Relaxed structures: SiGe5C6

Films of SiGe5C6 with (10-10) faces were cut to different thicknesses. Each has the bulk's composition, and bare surfaces. Indices refer to the conventional cell of the ordered crystal (P31m). On the hexagonal axes of the simpler crystal in which Si and Ge aren't told apart, (10-10) is of the type {11-20}. The in-plane lattice was held at the bulk's, and all atoms relaxed.

SiGe5C6 (P31m), relaxed in PBEsol (GPAW):
{"group": "P31m", "cell": {"a": 5.517, "c": 5.492}, "sites": [["C", "3c", 0, 0.669, 0.6426], ["C", "3c", 0, 0.6772, 0.354], ["Ge", "1a", 0, 0, 0.7896], ["Ge", "2b", "1/3", "2/3", 0.2188], ["Ge", "2b", "1/3", "2/3", 0.7747], ["Si", "1a", 0, 0, 0.2336]]}

The (10-10) surface of SiGe5C6 (P31m), 4.8 Å film, relaxed in PBEsol (GPAW):
12
Lattice="5.5169 0 0 0 5.4925 0 0 0 16.1767" pbc="T T F"
Ge 0.954 1.363 6.304
Ge 0.958 4.114 6.299
C 4.6 2.06 6.692
C 4.625 3.399 6.651
Si 3.595 1.268 8.088
C 1.834 1.989 8.088
C 1.794 3.473 8.088
Ge 3.605 4.354 8.088
C 4.6 2.06 9.485
C 4.625 3.399 9.525
Ge 0.954 1.363 9.873
Ge 0.958 4.114 9.877

The (10-10) surface of SiGe5C6 (P31m), 9.5 Å film, relaxed in PBEsol (GPAW):
24
Lattice="5.5169 0 0 0 5.4925 0 0 0 20.9418" pbc="T T F"
Ge 0.97 1.343 6.29
Ge 0.968 4.142 6.294
C 4.68 3.398 6.714
C 4.652 2.053 6.759
C 1.824 3.494 8.045
Si 3.631 1.273 8.119
C 1.864 1.973 8.063
Ge 3.637 4.345 8.095
Ge 0.885 1.205 9.637
Ge 0.889 4.258 9.638
C 4.541 1.961 9.658
C 4.562 3.511 9.688
Ge 3.643 1.205 11.305
C 1.782 1.961 11.283
C 1.803 3.511 11.254
Ge 3.648 4.258 11.304
Si 0.873 1.273 12.823
Ge 0.878 4.345 12.847
C 4.622 1.973 12.879
C 4.582 3.494 12.896
C 1.894 2.053 14.183
C 1.922 3.398 14.228
Ge 3.726 4.142 14.647
Ge 3.728 1.343 14.652

The (10-10) surface of SiGe5C6 (P31m), 14.3 Å film, relaxed in PBEsol (GPAW):
36
Lattice="5.5169 0 0 0 5.4925 0 0 0 25.7068" pbc="T T F"
Ge 0.98 1.337 6.296
Ge 0.978 4.139 6.295
C 4.659 2.051 6.741
C 4.686 3.396 6.692
C 1.832 3.495 8.046
Si 3.641 1.27 8.1
C 1.873 1.97 8.068
Ge 3.647 4.344 8.07
Ge 0.897 1.204 9.648
C 4.553 1.957 9.638
Ge 0.899 4.258 9.638
C 4.572 3.518 9.661
Ge 3.659 1.207 11.269
C 1.791 1.952 11.307
C 1.812 3.524 11.263
Ge 3.66 4.259 11.26
Si 0.901 1.287 12.853
C 4.638 1.952 12.853
C 4.592 3.528 12.853
Ge 0.9 4.338 12.853
Ge 3.659 1.207 14.438
C 1.791 1.952 14.399
C 1.812 3.524 14.444
Ge 3.66 4.259 14.446
C 4.572 3.518 16.045
Ge 0.897 1.204 16.059
C 4.553 1.957 16.069
Ge 0.899 4.258 16.069
Si 3.641 1.27 17.607
C 1.873 1.97 17.639
Ge 3.647 4.344 17.637
C 1.832 3.495 17.661
C 4.659 2.051 18.966
C 4.686 3.396 19.015
Ge 0.98 1.337 19.411
Ge 0.978 4.139 19.412
